Relaxed structures: Ge3Si

One point defect at a time was put into Ge3Si: Ge vacancy (site 2 of 3); H interstitial. The perfect cell has 32 atoms. Its lattice was held, and the atoms relaxed.

Ge3Si (P-1), relaxed in PBEsol (GPAW):
{"group": "P-1", "cell": {"a": 3.979, "b": 6.874, "c": 6.881, "alpha": 80.33, "beta": 73.19, "gamma": 90.0}, "sites": [["Ge", "2i", 0.095, 0.5285, 0.8104], ["Ge", "2i", 0.3403, 0.2801, 0.3187], ["Ge", "2i", 0.4049, 0.9651, 0.19], ["Si", "2i", 0.1554, 0.2185, 0.6893]]}

A neutral Ge vacancy (site 2 of 3) in Ge3Si (P-1), 32-atom cell, relaxed in PBEsol (GPAW):
31
Lattice="-5.3852 -1.9894 -6.7642 -6.5868 5.9683 0.0039 7.7885 1.9894 -6.772" pbc="T T T"
Ge -0.01 2.019 -11.608
Ge 0.466 4.291 -10.641
Ge 0.616 -0.019 -10.312
Ge -3.517 5.972 -9.964
Ge -3.541 1.995 -9.939
Ge -2.989 -0.041 -8.665
Ge 3.601 2.009 -8.658
Ge -2.918 3.998 -8.633
Si -0.511 4.024 -8.355
Si 6.007 1.965 -8.349
Si -0.6 -0.093 -8.184
Si -7.154 2.013 -8.167
Ge -0.04 2.001 -7.061
Ge -6.57 -0.057 -7.006
Ge 0.045 5.995 -7.01
Ge -6.713 3.949 -6.706
Ge -4.115 -0.045 -6.465
Ge 2.381 1.987 -6.528
Ge -4.228 3.984 -6.527
Ge 2.521 6.054 -6.461
Si -3.608 2.014 -5.276
Si 3.002 3.98 -5.291
Si -3.618 5.958 -5.275
Si -9.841 4.032 -5.135
Ge -1.238 1.972 -4.873
Ge -1.227 5.963 -4.874
Ge -0.801 -0.263 -3.831
Ge -0.593 3.981 -3.528
Ge -4.88 2.013 -3.215
Ge -4.897 5.904 -3.226
Ge -4.147 3.961 -1.889

A neutral H interstitial in Ge3Si (P-1), 32-atom cell, spin-polarized, relaxed in PBEsol (GPAW):
33
Lattice="-5.3852 -1.9894 -6.7642 -6.5868 5.9683 0.0039 7.7885 1.9894 -6.772" pbc="T T T"
Ge -0.027 2.001 -11.641
Ge 0.572 0.019 -10.338
Ge 0.595 3.977 -10.333
Ge -3.592 5.991 -9.967
Ge -3.547 1.978 -9.915
Ge 3.673 2.032 -8.749
Ge -2.952 4.013 -8.681
Ge -2.917 -0.004 -8.63
Si -0.603 4.01 -8.257
Si -0.561 -0.008 -8.23
Si -7.163 2 -8.224
Si 6.014 2.009 -8.233
Ge -6.58 0.013 -6.99
Ge -0.098 2.021 -7.018
Ge -6.588 3.98 -6.974
Ge -0.01 5.978 -7.001
Ge 2.298 2.399 -6.779
Ge -4.164 3.906 -6.554
Ge -4.163 -0.003 -6.517
Ge 2.402 6.013 -6.502
H 2.692 0.969 -5.905
Si -3.575 1.972 -5.298
Si -10.182 4.005 -5.265
Si 2.995 4.075 -5.241
Si -3.491 5.629 -5.058
Ge -1.222 1.989 -4.836
Ge -7.822 3.974 -4.85
Ge -1.154 5.944 -4.829
Ge -0.608 -0.013 -3.56
Ge -0.578 3.959 -3.536
Ge -4.76 2.038 -3.224
Ge -4.782 5.946 -3.093
Ge -4.143 3.958 -1.839
